Crystal record: Nb3CN2 (R32)

The starting structure is that of NbN (P-6m2), with 1/3 of the N replaced by C in one ordered arrangement.

LDA: plane-wave DFT (VASP), gave the structure
MACE-MPA-0: machine-learned potential, relaxed for itself

Computing times, on virtual CPUs of a shared server
Method | k-points | One run
LDA (VASP) | 10×10×10 | 1.9 min on 1 CPU
r2SCAN (VASP) | 10×10×10 | 2.5 min on 2 CPUs
MACE-MPA-0 | n/a | under 1 s on 1 CPU
One run is the wall time to compute the 6-atom cell from scratch, at fixed geometry with those k-points, plus any analysis of its bands, orbitals and charges, which differs between methods.

The density of states is a broadened average over interpolated bands, and can be 20% or more from the value at the Fermi level itself. The formation energy's elemental references include diamond-cubic C.

Property | LDA | MACE-MPA-0
Formation energy (eV/atom) | −1.159 | −0.735
Volume per atom (Å³) | 10.67 | 11.19
Bulk modulus (GPa) | n/a | 340
Density of states at E_F (states/eV per atom) | 0.42 | n/a

It has no band gap in LDA, and the states at the Fermi level are mainly Nb d.

At 0 K, MACE-MPA-0 finds no imaginary vibration in a supercell of 48 atoms.

The crystal is trigonal (R32). Its primitive cell in JSON:
{"lattice_angstrom": [[2.5549, 1.4751, 2.8324], [-2.5549, 1.4751, 2.8324], [0.0, -2.9501, 2.8324]], "species": ["C", "N", "N", "Nb", "Nb", "Nb"], "fractional": [[0.0, 0.0, 0.0], [0.3326, 0.3326, 0.3326], [0.6674, 0.6674, 0.6674], [0.1675, 0.8325, 0.5], [0.5, 0.1675, 0.8325], [0.8325, 0.5, 0.1675]]}